Computed properties of ZrNbMoN3 (P6322)

The starting structure is that of MoN (P6_3/mmc), with 1/3 of the Mo replaced by Zr and 1/3 of the Mo replaced by Nb in one ordered arrangement.

Method
Structure relaxed by r2SCAN in our DFT code. Relaxed separately: the hybrid HSE06 (our DFT code) and PBEsol (our DFT code).

Computing times, on virtual CPUs of a shared AMD EPYC server
Method | k-points | One run
r2SCAN (our DFT code) | 7×7×6 | 50 s on 1 CPU
PBEsol (our DFT code) | 7×7×6 | 30 s on 1 CPU
MS-B86bl (VASP) | 7×7×6 | not given
rSCAN (VASP) | 7×7×6 | not given
HSE06 (our DFT code) | 7×7×6 | 57 s on 6 CPUs
HISS (our DFT code) | 7×7×6 | 57 s on 6 CPUs
PBEsol+DMFT (w2dynamics) | 10×10×8 | not given
One run is the wall time to compute the 12-atom cell from scratch, at fixed geometry with those k-points, plus any analysis of its bands, orbitals and charges, which differs between methods. DMFT's k-points and times are for primitive cells, which can have fewer atoms, and one run covers its bands and all the iterations of its loop.

The resistivity is only the part that phonons cause in a perfect, ordered crystal, by the Boltzmann equation with harmonic phonons and no thermal expansion. In tests, half of 74 compounds measured 1.1 to 2 times r2SCAN's value, or 1.2 to 2.1 times PBEsol's, in part from their defects. A quarter measured more, carbides often several times as much, and a few about a third less than was computed. The mean over directions is the inverse of the mean conductivity, and is near a polycrystal's value. HSE06 tends to make a metal's bands too wide and its moments too large, so a GGA is often nearer to measurement. The density of states is a broadened average over interpolated bands, and can be 20% or more from the value at the Fermi level itself.

Structure
The crystal is hexagonal, P6322 (No. 182), with a = 5.124 Å, c = 5.812 Å. Its sites are N 6g (0, 0.3277, 0); Zr 2d (2/3, 1/3, 1/4); Nb 2c (1/3, 2/3, 1/4); Mo 2b (0, 0, 1/4).

Properties
Property | r2SCAN | HSE06 | PBEsol
Formation energy (eV/atom) | −1.061 | −0.967 | −1.108
Volume per atom (Å³) | 11.01 | 10.80 | 10.77
Resistivity from phonons at 300 K (mean over directions), in μΩ cm | 71.2 | n/a | 40.8
Bulk modulus (GPa) | n/a | n/a | 314
Density of states within 0.4 eV of E_F (states/eV per atom) | 0.30 | 0.22 | 0.31
Shear modulus (GPa) | n/a | n/a | 180

It has no band gap in r2SCAN, and the states at the Fermi level are mainly Nb d and Mo d. It has none in HSE06 or HISS either. The machine-learned potential MACE-MPA-0 disagrees on the shear modulus, giving 116 GPa. Dynamical mean-field theory (PBEsol+DMFT in w2dynamics; U = 3.7 eV and J = 0.53 eV on Mo d; U = 3.1 eV and J = 0.48 eV on Nb d; a static U of 6 eV on N p) describes the paramagnet at 600 K. Such results depend on U and J, and some true Mott insulators stay metals. The paramagnet is a Fermi liquid. It has a mass enhancement of 1.1 and no large unscreened d moment.

Stability
At 0 K, r2SCAN finds no imaginary vibration in a supercell of 96 atoms.